Ge3Sn3N8 (C2)

This crystal was derived from Ge3Si3N8 (C2; itself made from Si3N4 by substitution) by replacing Si by Sn.

How was it computed?
VASP relaxed the cell in PBEsol, with PBE PAW potentials (N, Ge_d, Sn_d), a 520 eV cutoff, Gaussian smearing of 0.02 eV. That geometry also served for the hybrid HSE06@PBE (GPAW). A copy was also relaxed with the machine-learned potential PET-OMat-S.

Computing times, on virtual CPUs of a shared server
Method | k-points | One run
PBEsol (VASP) | 5×5×5 | not given
HSE06@PBE (GPAW) | 3×3×3 | 5.2 min on 4 CPUs
PET-OMat-S | n/a | under 1 s on 1 CPU
One run is the wall time to compute the 14-atom cell from scratch, at fixed geometry with those k-points, plus any analysis of its bands, orbitals and charges, which differs between methods.

What does the calculation predict?
Property | Method and value
Band gap (eV) | PBEsol gives 0.56, HSE06@PBE gives 1.82
Formation energy (eV/atom) | PBEsol gives 0.041, PET-OMat-S gives 0.140
Volume per atom (Å³) | PBEsol gives 12.90, PET-OMat-S gives 13.49
Bulk modulus (GPa) | PET-OMat-S gives 125

In PBEsol the gap is indirect; the valence edge is mainly N p; the conduction edge is mainly N s and Sn s. Local-orbital PBE in the program CP2K disagrees on the formation energy, giving 0.288 eV/atom.

What is known of its stability?
At 0 K, PET-OMat-S finds no imaginary vibration in a supercell of 56 atoms. In PBEsol it is unstable against its elements.

Where are the atoms?
{"space_group": "C2 (No. 5)", "abc_angstrom": [9.977, 7.177, 6.974], "angles": [90, 133.67, 90], "sites": [["N", "4c", 0.4708, 0.2568, 0.2008], ["N", "4c", 0.2471, 0.4658, 0.2487], ["N", "4c", 0.225, 0.0278, 0.2329], ["N", "4c", 0.0267, 0.2575, 0.7562], ["Sn", "2b", 0, 0.0864, 0.5], ["Sn", "4c", 0.1078, 0.5044, 0.3614], ["Ge", "4c", 0.2411, 0.247, 0.1051], ["Ge", "2a", 0, 0.8949, 0]]}